Relaxed structures: YAuSi

In YAuSi, one Au atom in 9 was replaced by Li or Ag. All runs used one cell of 27 atoms, in which the atoms and the lattice relaxed.

YAuSi (P31m), relaxed in r2SCAN+SOC:
{"group": "P31m", "cell": {"a": 6.984, "c": 4.156}, "sites": [["Au", "3c", 0, 0.2631, 0.5], ["Si", "1a", 0, 0, 0.9999], ["Si", "2b", "1/3", "2/3", 0.5], ["Y", "3c", 0, 0.5874, 0]]}

YAuSi (started in P31m), relaxed in HSE06:
{"group": "P-62m", "cell": {"a": 6.996, "c": 4.154}, "sites": [["Au", "3g", 0, 0.7387, 0.5], ["Si", "1a", 0, 0, 0], ["Si", "2d", "1/3", "2/3", 0.5], ["Y", "3f", 0, 0.4137, 0]]}

YAuSi (P31m), relaxed in HSE03:
{"group": "P31m", "cell": {"a": 7.0, "c": 4.157}, "sites": [["Au", "3c", 0, 0.2612, 0.5], ["Si", "1a", 0, 0, 0.9999], ["Si", "2b", "1/3", "2/3", 0.5001], ["Y", "3c", 0, 0.5863, 0]]}

Li substituting for Au in YAuSi (P31m), 1 in 9, relaxed in r2SCAN:
27
Lattice="7.0266 0 4.1556 -3.5134 6.0482 4.1558 -3.5134 -6.0482 4.1558" pbc="T T T"
Si 0.018 0 0.059
Si 0.009 0 4.141
Y 2.904 0 4.127
Y -1.463 -2.487 4.16
Y -1.463 2.487 4.16
Au -2.59 -4.453 6.221
Si 0.016 -4.035 6.232
Si -3.547 -2.016 6.24
Si 3.492 -2.034 6.23
Au 0.91 -1.582 6.234
Au -1.895 0 6.244
Au 5.146 0 6.224
Au 0.91 1.582 6.234
Si -3.547 2.016 6.24
Si 3.492 2.034 6.23
Si 0.016 4.035 6.232
Au -2.59 4.453 6.221
Y 2.053 -3.538 8.33
Y -1.46 -2.504 8.29
Si 0.008 0 8.26
Y 2.891 0 8.301
Y -1.46 2.504 8.29
Y 2.053 3.538 8.33
Y -4.117 0 8.351
Au 0.874 -1.554 10.4
Li -1.538 0 10.393
Au 0.874 1.554 10.4

Li substituting for Au in YAuSi (P31m), 1 in 9, relaxed in PBEsol:
27
Lattice="6.9419 0 4.1257 -3.4709 5.9723 4.1255 -3.4709 -5.9723 4.1255" pbc="T T T"
Si 0.019 0 0.046
Y -1.453 -2.471 4.128
Si 0.013 0 4.117
Y 2.889 0 4.099
Y -1.453 2.471 4.128
Au -2.571 -4.423 6.18
Si 0.012 -3.982 6.187
Si -3.501 -1.993 6.194
Si 3.452 -2.01 6.184
Au 0.887 -1.539 6.187
Au -1.838 0 6.188
Au 5.118 0 6.186
Au 0.887 1.539 6.187
Si -3.501 1.993 6.194
Si 3.452 2.01 6.184
Si 0.012 3.982 6.187
Au -2.571 4.423 6.18
Y -1.45 -2.481 8.234
Si 0.01 0 8.215
Y 2.874 0 8.241
Y -1.45 2.481 8.234
Y 2.021 -3.484 8.266
Y -4.048 0 8.286
Y 2.021 3.484 8.266
Au 0.857 -1.511 10.323
Li -1.542 0 10.318
Au 0.857 1.511 10.323

Li substituting for Au in YAuSi (P31m), 1 in 9, relaxed in r2SCAN+SOC:
27
Lattice="7.0155 0 4.1515 -3.508 6.0345 4.1519 -3.508 -6.0345 4.1519" pbc="T T T"
Si 0.02 0 0.066
Si 0.011 0 4.135
Y 2.898 0 4.121
Y -1.462 -2.48 4.156
Y -1.462 2.48 4.156
Au -2.585 -4.439 6.215
Si 0.014 -4.021 6.226
Si -3.543 -2.011 6.235
Si 3.486 -2.029 6.223
Au 0.911 -1.58 6.228
Au -1.898 0 6.241
Au 5.132 0 6.215
Au 0.911 1.58 6.228
Si -3.543 2.011 6.235
Si 3.486 2.029 6.223
Si 0.014 4.021 6.226
Au -2.585 4.439 6.215
Si 0.012 0 8.247
Y 2.05 -3.53 8.323
Y -1.458 -2.497 8.282
Y -4.111 0 8.346
Y 2.888 0 8.293
Y -1.458 2.497 8.282
Y 2.05 3.53 8.323
Au 0.874 -1.551 10.39
Li -1.53 0 10.384
Au 0.874 1.551 10.39

Li substituting for Au in YAuSi (P31m), 1 in 9, relaxed in HSE06:
27
Lattice="7.0145 0 4.153 -3.5074 6.0436 4.1533 -3.5074 -6.0436 4.1533" pbc="T T T"
Si 0.013 0 0.048
Si 0.008 0 4.139
Y 2.91 0 4.127
Y -1.464 -2.495 4.157
Y -1.464 2.495 4.157
Au -2.589 -4.462 6.218
Si 0.016 -4.031 6.229
Si -3.539 -2.015 6.235
Si 3.488 -2.031 6.227
Au 0.904 -1.57 6.229
Au -1.875 0 6.233
Au 5.153 0 6.228
Au 0.904 1.57 6.229
Si -3.539 2.015 6.235
Si 3.488 2.031 6.227
Si 0.016 4.031 6.229
Au -2.589 4.462 6.218
Y 2.046 -3.53 8.323
Y -1.461 -2.509 8.286
Y -4.097 0 8.343
Si 0.001 0 8.266
Y 2.892 0 8.297
Y -1.461 2.509 8.286
Y 2.046 3.53 8.323
Au 0.871 -1.545 10.393
Li -1.552 0 10.387
Au 0.871 1.545 10.393

Li substituting for Au in YAuSi (P31m), 1 in 9, relaxed in HSE03:
27
Lattice="7.0187 0 4.1552 -3.5095 6.0472 4.1555 -3.5095 -6.0472 4.1555" pbc="T T T"
Si 0.014 0 0.049
Si 0.008 0 4.142
Y 2.913 0 4.129
Y -1.465 -2.496 4.159
Y -1.465 2.496 4.159
Au -2.591 -4.465 6.221
Si 0.017 -4.034 6.232
Si -3.541 -2.016 6.238
Si 3.49 -2.032 6.23
Au 0.904 -1.571 6.233
Au -1.876 0 6.236
Au 5.157 0 6.231
Au 0.904 1.571 6.233
Si -3.541 2.016 6.238
Si 3.49 2.032 6.23
Si 0.017 4.034 6.232
Au -2.591 4.465 6.221
Y 2.047 -3.532 8.328
Y -1.462 -2.51 8.291
Y -4.1 0 8.347
Si 0.002 0 8.269
Y 2.894 0 8.301
Y -1.462 2.51 8.291
Y 2.047 3.532 8.328
Au 0.87 -1.545 10.399
Li -1.553 0 10.392
Au 0.87 1.545 10.399

Ag substituting for Au in YAuSi (P31m), 1 in 9, relaxed in r2SCAN:
27
Lattice="7.01 0 4.1605 -3.505 6.0604 4.1605 -3.505 -6.0604 4.1605" pbc="T T T"
Si 0.012 0 0.048
Y 2.892 0 4.149
Y -1.452 -2.495 4.161
Si 0.004 0 4.155
Y -1.452 2.495 4.161
Au -2.584 -4.461 6.235
Si 0.004 -4.036 6.239
Si -3.518 -2.017 6.244
Si 3.495 -2.026 6.239
Au 0.918 -1.593 6.24
Au -1.863 0 6.245
Au 5.153 0 6.236
Au 0.918 1.593 6.24
Si -3.518 2.017 6.244
Si 3.495 2.026 6.239
Si 0.004 4.036 6.239
Au -2.584 4.461 6.235
Y 2.056 -3.552 8.333
Y -1.449 -2.504 8.309
Y -4.115 0 8.338
Si 0.01 0 8.277
Y 2.889 0 8.316
Y -1.449 2.504 8.309
Y 2.056 3.552 8.333
Au 0.906 -1.581 10.407
Ag -1.736 0 10.403
Au 0.906 1.581 10.407

Ag substituting for Au in YAuSi (P31m), 1 in 9, relaxed in PBEsol:
27
Lattice="6.9288 0 4.1273 -3.4645 5.9877 4.1276 -3.4645 -5.9877 4.1276" pbc="T T T"
Si 0.011 0 0.032
Y -1.442 -2.48 4.127
Si 0.003 0 4.123
Y 2.873 0 4.118
Y -1.442 2.48 4.127
Au -2.568 -4.433 6.189
Si 0.002 -3.986 6.19
Si -3.474 -1.994 6.193
Si 3.457 -2.002 6.189
Au 0.894 -1.549 6.19
Au -1.808 0 6.192
Au 5.124 0 6.189
Au 0.894 1.549 6.19
Si -3.474 1.994 6.193
Si 3.457 2.002 6.189
Si 0.002 3.986 6.19
Au -2.568 4.433 6.189
Y -1.44 -2.485 8.246
Si 0.01 0 8.232
Y 2.873 0 8.25
Y -1.44 2.485 8.246
Y 2.025 -3.498 8.263
Y -4.052 0 8.267
Y 2.025 3.498 8.263
Au 0.887 -1.54 10.322
Ag -1.72 0 10.322
Au 0.887 1.54 10.322

Ag substituting for Au in YAuSi (P31m), 1 in 9, relaxed in r2SCAN+SOC:
27
Lattice="7 0 4.1568 -3.5 6.0484 4.1569 -3.5 -6.0484 4.1569" pbc="T T T"
Si 0.015 0 0.055
Si 0.003 0 4.149
Y 2.887 0 4.144
Y -1.451 -2.49 4.157
Y -1.451 2.49 4.157
Au -2.58 -4.448 6.23
Si 0.002 -4.023 6.234
Si -3.514 -2.012 6.239
Si 3.49 -2.023 6.232
Au 0.919 -1.591 6.234
Au -1.864 0 6.241
Au 5.14 0 6.227
Au 0.919 1.591 6.234
Si -3.514 2.012 6.239
Si 3.49 2.023 6.232
Si 0.002 4.023 6.234
Au -2.58 4.448 6.23
Y 2.053 -3.543 8.327
Y -1.447 -2.498 8.302
Y -4.109 0 8.333
Si 0.014 0 8.266
Y 2.887 0 8.307
Y -1.447 2.498 8.302
Y 2.053 3.543 8.327
Au 0.906 -1.579 10.398
Ag -1.732 0 10.396
Au 0.906 1.579 10.398

Ag substituting for Au in YAuSi (P31m), 1 in 9, relaxed in HSE06:
27
Lattice="7.0106 0 4.1558 -3.5052 6.0584 4.1557 -3.5052 -6.0584 4.1557" pbc="T T T"
Si 0.014 0 0.043
Si 0.002 0 4.149
Y 2.898 0 4.146
Y -1.456 -2.502 4.156
Y -1.456 2.502 4.156
Au -2.59 -4.469 6.23
Si 0.001 -4.03 6.233
Si -3.517 -2.016 6.236
Si 3.496 -2.026 6.231
Au 0.914 -1.581 6.232
Au -1.85 0 6.237
Au 5.164 0 6.227
Au 0.914 1.581 6.232
Si -3.517 2.016 6.236
Si 3.496 2.026 6.231
Si 0.001 4.03 6.233
Au -2.59 4.469 6.23
Y 2.052 -3.543 8.322
Y -1.453 -2.509 8.3
Y -4.108 0 8.328
Si 0.012 0 8.273
Y 2.9 0 8.305
Y -1.453 2.509 8.3
Y 2.052 3.543 8.322
Au 0.907 -1.572 10.395
Ag -1.736 0 10.392
Au 0.907 1.572 10.395

Ag substituting for Au in YAuSi (P31m), 1 in 9, relaxed in HSE03:
27
Lattice="7.0147 0 4.1583 -3.5073 6.0618 4.1582 -3.5073 -6.0618 4.1582" pbc="T T T"
Si 0.014 0 0.043
Y 2.9 0 4.148
Y -1.457 -2.503 4.158
Si 0.002 0 4.152
Y -1.457 2.503 4.158
Au -2.592 -4.472 6.234
Si 0.001 -4.033 6.237
Si -3.519 -2.018 6.24
Si 3.498 -2.028 6.235
Au 0.914 -1.582 6.236
Au -1.851 0 6.241
Au 5.168 0 6.231
Au 0.914 1.582 6.236
Si -3.519 2.018 6.24
Si 3.498 2.028 6.235
Si 0.001 4.033 6.237
Au -2.592 4.472 6.234
Y 2.053 -3.545 8.327
Y -1.454 -2.511 8.306
Y -4.11 0 8.333
Si 0.013 0 8.278
Y 2.902 0 8.31
Y -1.454 2.511 8.306
Y 2.053 3.545 8.327
Au 0.907 -1.572 10.401
Ag -1.737 0 10.399
Au 0.907 1.572 10.401
